Computed properties of Hf2Fe3Sn (P63/mmc)

The starting structure is a calculated one from the Alexandria database (agm002336825).

How was it computed?
The geometry is from PBEsol (our DFT code, 420 eV cutoff) under symmetry constraints. Single-point runs followed with the hybrid HSE06 (our DFT code) and r2SCAN+SOC (VASP).

Computing times, on virtual CPUs of a shared AMD EPYC server
Method | k-points | One run
PBEsol (our DFT code) | 7×7×4 | 78 s on 1 CPU
r2SCAN+SOC (VASP) | 7×7×4 | not given
MS-B86bl (VASP) | 7×7×4 | not given
r2SCAN (VASP) | 7×7×4 | not given
HSE06 (our DFT code) | 7×7×4 | 2.6 min on 16 CPUs
PBEsol+DMFT (w2dynamics) | 8×8×4 | not given
One run is the wall time to compute the 12-atom cell from scratch, at fixed geometry with those k-points, plus any analysis of its bands, orbitals and charges, which differs between methods. DMFT's k-points and times are for primitive cells, which can have fewer atoms, and one run covers its bands and all the iterations of its loop.

HSE06 tends to make a metal's bands too wide and its moments too large, so a GGA is often nearer to measurement. The density of states is a broadened average over interpolated bands, and can be 20% or more from the value at the Fermi level itself. The spins were started parallel, and another order may lie lower.

Where are the atoms?
The crystal is hexagonal (P63/mmc). Its primitive cell in POSCAR format:
Hf2Fe3Sn
1.0
5.0551 0 0
-2.5275 4.3778 0
0 0 8.2292
Fe Sn Hf
6 2 4
Direct
0.8206 0.6411 0.25
0.1794 0.3589 0.75
0.1794 0.8206 0.75
0.8206 0.1794 0.25
0.3589 0.1794 0.25
0.6411 0.8206 0.75
0 0 0
0 0 0.5
0.3333 0.6667 0.069
0.6667 0.3333 0.931
0.6667 0.3333 0.569
0.3333 0.6667 0.431

What does the calculation predict?
Property | Method and value
Formation energy (eV/atom) | PBEsol gives −0.344
Spin moment per atom (μB) | PBEsol gives 0.67, HSE06 gives 0.94, r2SCAN+SOC gives 0.76
Volume per atom (Å³) | PBEsol gives 15.18
Bulk modulus (GPa) | PBEsol gives 173
Density of states within 0.4 eV of E_F (states/eV per atom) | PBEsol gives 0.67, HSE06 gives 0.45, r2SCAN+SOC gives 0.52
Shear modulus (GPa) | PBEsol gives 85

It has no band gap in PBEsol, and the states at the Fermi level are mainly Fe d and Hf d. It has none in HSE06 either. The machine-learned potential PET-OMat-S disagrees on the bulk modulus, giving 128 GPa. Dynamical mean-field theory (PBEsol+DMFT in w2dynamics; U = 6.6 eV and J = 0.82 eV on Fe d) describes the paramagnet at 600 K. Such results depend on U and J. The paramagnet is a metal whose quasiparticles are damped, so its mass enhancement is rough. It has a mass enhancement of 2.7 and unscreened d moments of up to 1.0 μB.

What is known of its stability?
At 0 K, PBEsol finds no imaginary vibration at the zone centre.